Relaxed structures: SrAu3Sn3

Films of SrAu3Sn3 were cut with (001) or (010) faces. Each has the bulk's composition, and bare surfaces. Indices refer to the conventional cell of the ordered crystal (Pmmn). The in-plane lattice was held at the bulk's, and all atoms relaxed.

SrAu3Sn3 (Pmmn), relaxed in PBEsol:
{"group": "Pmmn", "origin": 2, "cell": {"a": 4.685, "b": 7.427, "c": 9.459}, "sites": [["Au", "2b", 0.25, 0.75, 0.5745], ["Au", "4e", 0.25, 0.031, 0.0845], ["Sn", "2b", 0.25, 0.75, 0.8797], ["Sn", "4e", 0.25, 0.0402, 0.3766], ["Sr", "2a", 0.25, 0.25, 0.7803]]}

The (001) surface of SrAu3Sn3 (Pmmn), 9.5 Å film, relaxed in r2SCAN:
14
Lattice="4.6797 0 0 0 7.571 0 0 0 21.0575" pbc="T T F"
Au 2.34 0 6.718
Sn 0 1.519 6.814
Sn 0 6.052 6.814
Sr 2.34 3.785 8.252
Sn 2.34 0 9.567
Au 0 1.691 9.59
Au 0 5.88 9.59
Au 2.34 2.095 11.467
Sn 0 3.785 11.49
Au 2.34 5.476 11.467
Sr 0 0 12.806
Sn 2.34 2.267 14.244
Sn 2.34 5.304 14.244
Au 0 3.785 14.34

The (001) surface of SrAu3Sn3 (Pmmn), 9.5 Å film, relaxed in PBEsol:
14
Lattice="4.6847 0 0 0 7.4288 0 0 0 21.0575" pbc="T T F"
Au 2.342 0 6.734
Sn 0 1.517 6.855
Sn 0 5.912 6.855
Sr 2.342 3.714 8.304
Sn 2.342 0 9.549
Au 0 1.636 9.621
Au 0 5.793 9.621
Au 2.342 2.079 11.437
Au 2.342 5.35 11.437
Sn 0 3.714 11.508
Sr 0 0 12.753
Sn 2.342 2.198 14.203
Sn 2.342 5.231 14.203
Au 0 3.714 14.323

The (010) surface of SrAu3Sn3 (Pmmn), 11.2 Å film, relaxed in r2SCAN:
21
Lattice="9.5382 0 0 0 4.6797 0 0 0 23.7254" pbc="T T F"
Sn 3.772 0 6.54
Au 0.963 0 6.631
Sn 1.049 2.34 7.924
Sr 7.449 0 8.139
Au 4 2.34 8.067
Sn 3.56 0 9.627
Au 0.85 0 9.979
Au 8.662 2.34 10.048
Sn 5.857 2.34 10.263
Au 5.473 0 11.863
Sn 8.323 0 11.863
Sr 2.096 2.34 11.863
Sn 5.857 2.34 13.462
Au 0.85 0 13.747
Au 8.662 2.34 13.678
Sn 3.56 0 14.098
Sr 7.449 0 15.586
Au 4 2.34 15.659
Sn 1.049 2.34 15.801
Au 0.963 0 17.095
Sn 3.772 0 17.186

The (010) surface of SrAu3Sn3 (Pmmn), 11.2 Å film, relaxed in PBEsol:
21
Lattice="9.4574 0 0 0 4.6847 0 0 0 23.7254" pbc="T T F"
Sn 3.735 0 6.583
Au 0.95 0 6.772
Sn 1.094 2.342 8.044
Au 4.016 2.342 8.088
Sr 7.37 0 8.236
Sn 3.513 0 9.643
Au 0.812 0 9.997
Au 8.604 2.342 10.142
Sn 5.807 2.342 10.284
Au 5.363 0 11.863
Sn 8.196 0 11.863
Sr 2.107 2.342 11.863
Sn 5.807 2.342 13.441
Au 8.604 2.342 13.584
Au 0.812 0 13.729
Sn 3.513 0 14.082
Sr 7.37 0 15.489
Au 4.016 2.342 15.637
Sn 1.094 2.342 15.681
Au 0.95 0 16.954
Sn 3.735 0 17.142
